Crystal record: NaGd4MnO8 (Cmmm)

The starting structure is that of LiLa4CoO8 (Cmmm), with La replaced by Gd, Co replaced by Mn, and Li replaced by Na.

Method
VASP relaxed the atoms and the lattice in PBE+U, with PBE PAW potentials (O, Na_pv, Mn_pv, Gd), a 520 eV cutoff, Gaussian smearing of 0.05 eV, U = 3.9 eV on Mn d, U = 6 eV on Gd f and 5×5×4 k-points along the computed cell's own vectors. The spins are collinear and spin–orbit coupling is left out, so no moment has an orbital part. An atom's moment is the part within a sphere round it, so the atoms' moments needn't add up to the cell's. In a test, such moments on V to Ni lay typically 0.2 to 0.4 μB from measured ordered moments. In a test, a search of spin orders like the one below ended with antiparallel spins for three in four known antiferromagnets, and with parallel ones for seven in eight ferromagnets.

Computing times, on virtual CPUs of a shared Intel Xeon server
Method | k-points | Work | Runs | Total CPU time
PBE+U (VASP) | 5×5×4 | 1 cell of 14 atoms, relaxed | 5 | 27 h
A total includes any relaxation, mostly from another method's geometry, and further runs for band edges, spin states, other properties or references, whose cells and meshes can differ.

A machine-learned potential finds that the relaxed structure, once disturbed, distorts and gains about 110 meV per atom or more. The PBE+U formation energy is against the pure elements, each relaxed by the same method but with no U on Mn. It includes the fitted corrections of Wang et al. (2021) that the Materials Project uses: −0.687 eV for each O and −1.668 eV for each Mn. In a test on known compounds, such values lay typically 0.05 eV per atom from measured enthalpies, and over 0.18 in one case of ten. It doesn't show whether the crystal is stable against other compounds.

Structure
The crystal is orthorhombic (Cmmm). Its 14-atom cell in JSON:
{"lattice_angstrom": [[2.7339, -6.1336, 0.0], [2.7339, 6.1336, 0.0], [0.0, 0.0, 5.4826]], "species": ["O", "O", "O", "O", "O", "O", "O", "O", "Na", "Mn", "Gd", "Gd", "Gd", "Gd"], "fractional": [[0.6861, 0.3139, 0.5], [0.3139, 0.6861, 0.5], [0.815, 0.185, 0.0], [0.185, 0.815, 0.0], [0.7598, 0.7598, 0.2384], [0.2402, 0.2402, 0.2384], [0.2402, 0.2402, 0.7616], [0.7598, 0.7598, 0.7616], [0.5, 0.5, 0.5], [0.0, 0.0, 0.0], [0.3637, 0.6363, 0.0], [0.6363, 0.3637, 0.0], [0.1374, 0.8626, 0.5], [0.8626, 0.1374, 0.5]]}

Spin moments in μB, in the same order of atoms:
PBE+U: −0.03 −0.03 0.02 0.02 −0.02 −0.02 −0.02 −0.02 0.00 3.70 6.86 6.86 6.85 6.85

Results
Net spin moment of the 14-atom cell: PBE+U gives 32.00 μB
Formation energy: PBE+U gives −3.084 eV/atom
Volume: PBE+U gives 13.13 Å³ per atom

In PBE+U the state given has parallel spins, and a gap at the computed k-points. Its spins started with sizes of 5 μB on Mn and 7 μB on Gd. The crystal was first relaxed from a start with parallel spins, and two other patterns of signs were then tried at that geometry. The first state is the one given. The nearest other had antiparallel spins that cancel, and lay within 1 meV per atom of Gd or Mn of it, above or below. So small a difference leaves the true order open. The relaxation kept the symmetry of the atoms and their starting spins. Any distortions of under 0.02 Å were then averaged out.